Relaxed structures: Sr5Pd2Sn

In Sr5Pd2Sn, one Sn atom in 4 was replaced by Pb or Bi. All runs used one cell of 32 atoms, in which the atoms and the lattice relaxed.

Sr5Pd2Sn (Fmmm), relaxed in SG4 (VASP):
{"group": "Fmmm", "cell": {"a": 11.667, "b": 11.671, "c": 15.255}, "sites": [["Pd", "8g", 0.1182, 0, 0.5], ["Pd", "8h", 0, 0.1184, 0], ["Sn", "8f", 0.25, 0.25, 0.25], ["Sr", "8e", 0.25, 0.25, 0], ["Sr", "16m", 0, 0.1709, 0.3634], ["Sr", "16n", 0.1708, 0, 0.1365]]}

Sr5Pd2Sn (Fmmm), relaxed in HSE06 (our DFT code):
{"group": "Fmmm", "cell": {"a": 11.857, "b": 11.865, "c": 15.443}, "sites": [["Pd", "8g", 0.1194, 0, 0.5], ["Pd", "8h", 0, 0.1194, 0], ["Sn", "8f", 0.25, 0.25, 0.25], ["Sr", "8e", 0.25, 0.25, 0], ["Sr", "16m", 0, 0.1708, 0.3633], ["Sr", "16n", 0.1709, 0, 0.1365]]}

Pb substituting for Sn in Sr5Pd2Sn (Fmmm), 1 in 4, relaxed in r2SCAN (our DFT code):
{"group": "C222", "cell": {"a": 11.793, "b": 15.432, "c": 11.788}, "sites": [["Pb", "2a", 0, 0, 0], ["Pd", "4k", 0.25, 0.25, 0.132], ["Pd", "4k", 0.25, 0.25, 0.368], ["Pd", "8l", 0.1319, 0.2502, 0.7499], ["Sn", "2b", 0, 0.5, 0], ["Sn", "2c", 0, 0.5, 0.5], ["Sn", "2d", 0, 0, 0.5], ["Sr", "4g", 0, 0.2504, 0], ["Sr", "4h", 0, 0.2513, 0.5], ["Sr", "8l", 0.0782, 0.1142, 0.2512], ["Sr", "8l", 0.0786, 0.3867, 0.2498], ["Sr", "8l", 0.2491, 0.3859, 0.9215], ["Sr", "8l", 0.2495, 0.1137, 0.5782]]}

Pb substituting for Sn in Sr5Pd2Sn (Fmmm), 1 in 4, relaxed in PBEsol (our DFT code):
{"group": "C222", "cell": {"a": 11.635, "b": 15.207, "c": 11.634}, "sites": [["Pb", "2a", 0, 0, 0], ["Pd", "4k", 0.25, 0.25, 0.1305], ["Pd", "4k", 0.25, 0.25, 0.3695], ["Pd", "8l", 0.1303, 0.2502, 0.7499], ["Sn", "2b", 0, 0.5, 0], ["Sn", "2c", 0, 0.5, 0.5], ["Sn", "2d", 0, 0, 0.5], ["Sr", "4g", 0, 0.2505, 0], ["Sr", "4h", 0, 0.251, 0.5], ["Sr", "8l", 0.0794, 0.1145, 0.2513], ["Sr", "8l", 0.0797, 0.3864, 0.2499], ["Sr", "8l", 0.249, 0.3856, 0.9202], ["Sr", "8l", 0.2496, 0.114, 0.5794]]}

Pb substituting for Sn in Sr5Pd2Sn (Fmmm), 1 in 4, relaxed in SG4 (VASP):
{"group": "C222", "cell": {"a": 11.682, "b": 15.281, "c": 11.678}, "sites": [["Pb", "2a", 0, 0, 0], ["Pd", "4k", 0.25, 0.25, 0.1316], ["Pd", "4k", 0.25, 0.25, 0.3684], ["Pd", "8l", 0.1314, 0.2502, 0.7499], ["Sn", "2b", 0, 0.5, 0], ["Sn", "2c", 0, 0.5, 0.5], ["Sn", "2d", 0, 0, 0.5], ["Sr", "4g", 0, 0.2505, 0], ["Sr", "4h", 0, 0.251, 0.5], ["Sr", "8l", 0.0793, 0.1141, 0.2513], ["Sr", "8l", 0.0795, 0.3868, 0.2499], ["Sr", "8l", 0.249, 0.3859, 0.9204], ["Sr", "8l", 0.2496, 0.1136, 0.5792]]}

Pb substituting for Sn in Sr5Pd2Sn (Fmmm), 1 in 4, relaxed in HSE06 (our DFT code):
{"group": "C222", "cell": {"a": 11.877, "b": 15.463, "c": 11.869}, "sites": [["Pb", "2a", 0, 0, 0], ["Pd", "4k", 0.25, 0.25, 0.1304], ["Pd", "4k", 0.25, 0.25, 0.3695], ["Pd", "8l", 0.1304, 0.2502, 0.7499], ["Sn", "2b", 0, 0.5, 0], ["Sn", "2c", 0, 0.5, 0.5], ["Sn", "2d", 0, 0, 0.5], ["Sr", "4g", 0, 0.2503, 0], ["Sr", "4h", 0, 0.2514, 0.5], ["Sr", "8l", 0.0793, 0.1141, 0.2513], ["Sr", "8l", 0.0796, 0.3868, 0.2498], ["Sr", "8l", 0.2489, 0.386, 0.9205], ["Sr", "8l", 0.2495, 0.1136, 0.5792]]}

Bi substituting for Sn in Sr5Pd2Sn (Fmmm), 1 in 4, relaxed in r2SCAN (our DFT code):
{"group": "C222", "cell": {"a": 11.802, "b": 15.432, "c": 11.793}, "sites": [["Bi", "2a", 0, 0, 0], ["Pd", "4k", 0.25, 0.25, 0.1306], ["Pd", "4k", 0.25, 0.25, 0.3675], ["Pd", "8l", 0.1315, 0.2493, 0.7502], ["Sn", "2b", 0, 0.5, 0], ["Sn", "2c", 0, 0.5, 0.5], ["Sn", "2d", 0, 0, 0.5], ["Sr", "4g", 0, 0.2515, 0], ["Sr", "4h", 0, 0.2513, 0.5], ["Sr", "8l", 0.0783, 0.3867, 0.2499], ["Sr", "8l", 0.0793, 0.1144, 0.2519], ["Sr", "8l", 0.2483, 0.3855, 0.9203], ["Sr", "8l", 0.2497, 0.1135, 0.5778]]}

Bi substituting for Sn in Sr5Pd2Sn (Fmmm), 1 in 4, relaxed in PBEsol (our DFT code):
{"group": "C222", "cell": {"a": 11.635, "b": 15.234, "c": 11.625}, "sites": [["Bi", "2a", 0, 0, 0], ["Pd", "4k", 0.25, 0.25, 0.1293], ["Pd", "4k", 0.25, 0.25, 0.3691], ["Pd", "8l", 0.1299, 0.2494, 0.7499], ["Sn", "2b", 0, 0.5, 0], ["Sn", "2c", 0, 0.5, 0.5], ["Sn", "2d", 0, 0, 0.5], ["Sr", "4g", 0, 0.251, 0], ["Sr", "4h", 0, 0.2513, 0.5], ["Sr", "8l", 0.0792, 0.3862, 0.2498], ["Sr", "8l", 0.0803, 0.1149, 0.2519], ["Sr", "8l", 0.2482, 0.385, 0.9193], ["Sr", "8l", 0.2497, 0.114, 0.5789]]}

Bi substituting for Sn in Sr5Pd2Sn (Fmmm), 1 in 4, relaxed in SG4 (VASP):
{"group": "C222", "cell": {"a": 11.682, "b": 15.304, "c": 11.669}, "sites": [["Bi", "2a", 0, 0, 0], ["Pd", "4k", 0.25, 0.25, 0.1306], ["Pd", "4k", 0.25, 0.25, 0.3681], ["Pd", "8l", 0.131, 0.2494, 0.75], ["Sn", "2b", 0, 0.5, 0], ["Sn", "2c", 0, 0.5, 0.5], ["Sn", "2d", 0, 0, 0.5], ["Sr", "4g", 0, 0.2509, 0], ["Sr", "4h", 0, 0.2513, 0.5], ["Sr", "8l", 0.0791, 0.3867, 0.2498], ["Sr", "8l", 0.0801, 0.1144, 0.2519], ["Sr", "8l", 0.2482, 0.3855, 0.9196], ["Sr", "8l", 0.2497, 0.1136, 0.5788]]}

Bi substituting for Sn in Sr5Pd2Sn (Fmmm), 1 in 4, relaxed in HSE06 (our DFT code):
{"group": "C222", "cell": {"a": 11.881, "b": 15.469, "c": 11.866}, "sites": [["Bi", "2a", 0, 0, 0], ["Pd", "4k", 0.25, 0.25, 0.1293], ["Pd", "4k", 0.25, 0.25, 0.3691], ["Pd", "8l", 0.13, 0.2493, 0.7503], ["Sn", "2b", 0, 0.5, 0], ["Sn", "2c", 0, 0.5, 0.5], ["Sn", "2d", 0, 0, 0.5], ["Sr", "4g", 0, 0.2512, 0], ["Sr", "4h", 0, 0.2513, 0.5], ["Sr", "8l", 0.0793, 0.387, 0.2498], ["Sr", "8l", 0.0803, 0.1142, 0.252], ["Sr", "8l", 0.2483, 0.3857, 0.9195], ["Sr", "8l", 0.2496, 0.1132, 0.5789]]}
